Relaxed structures: HfMnIr2

One point defect at a time was put into HfMnIr2: Hf vacancy; Mn-on-Ir antisite. The perfect cell has 32 atoms. Its lattice was held, and the atoms relaxed.

A neutral Hf vacancy in HfMnIr2 (Fm-3m), 32-atom cell, spin-polarized, relaxed in r2SCAN:
{"group": "Fm-3m", "cell": {"a": 12.663}, "sites": [["Hf", "4b", 0, 0, 0.5], ["Hf", "24d", 0, 0.25, 0.25], ["Ir", "32f", 0.1234, 0.1234, 0.1234], ["Ir", "32f", 0.1242, 0.1242, 0.3758], ["Mn", "8c", 0.25, 0.25, 0.25], ["Mn", "24e", 0, 0, 0.2446]]}

A neutral Hf vacancy in HfMnIr2 (Fm-3m), 32-atom cell, spin-polarized, relaxed in PBEsol:
{"group": "Fm-3m", "cell": {"a": 12.556}, "sites": [["Hf", "4b", 0, 0, 0.5], ["Hf", "24d", 0, 0.25, 0.25], ["Ir", "32f", 0.1211, 0.1211, 0.1211], ["Ir", "32f", 0.1243, 0.1243, 0.3757], ["Mn", "8c", 0.25, 0.25, 0.25], ["Mn", "24e", 0, 0, 0.2455]]}

A neutral Mn-on-Ir antisite in HfMnIr2 (Fm-3m), 32-atom cell, spin-polarized, relaxed in r2SCAN:
{"group": "F-43m", "cell": {"a": 12.663}, "sites": [["Hf", "16e", 0.1245, 0.1245, 0.6245], ["Hf", "16e", 0.1269, 0.1269, 0.1269], ["Ir", "4b", 0, 0, 0.5], ["Ir", "4c", 0.25, 0.25, 0.25], ["Ir", "4d", 0.25, 0.25, 0.75], ["Ir", "24f", 0, 0, 0.247], ["Ir", "24g", 0.0006, 0.25, 0.75], ["Mn", "4a", 0, 0, 0], ["Mn", "16e", 0.1241, 0.1241, 0.3759], ["Mn", "16e", 0.126, 0.126, 0.874]]}

A neutral Mn-on-Ir antisite in HfMnIr2 (Fm-3m), 32-atom cell, spin-polarized, relaxed in PBEsol:
{"group": "F-43m", "cell": {"a": 12.556}, "sites": [["Hf", "16e", 0.1233, 0.1233, 0.1233], ["Hf", "16e", 0.1252, 0.1252, 0.6252], ["Ir", "4b", 0, 0, 0.5], ["Ir", "4c", 0.25, 0.25, 0.25], ["Ir", "4d", 0.25, 0.25, 0.75], ["Ir", "24f", 0, 0, 0.25], ["Ir", "24g", 0.0003, 0.25, 0.75], ["Mn", "4a", 0, 0, 0], ["Mn", "16e", 0.1223, 0.1223, 0.8777], ["Mn", "16e", 0.1252, 0.1252, 0.3748]]}
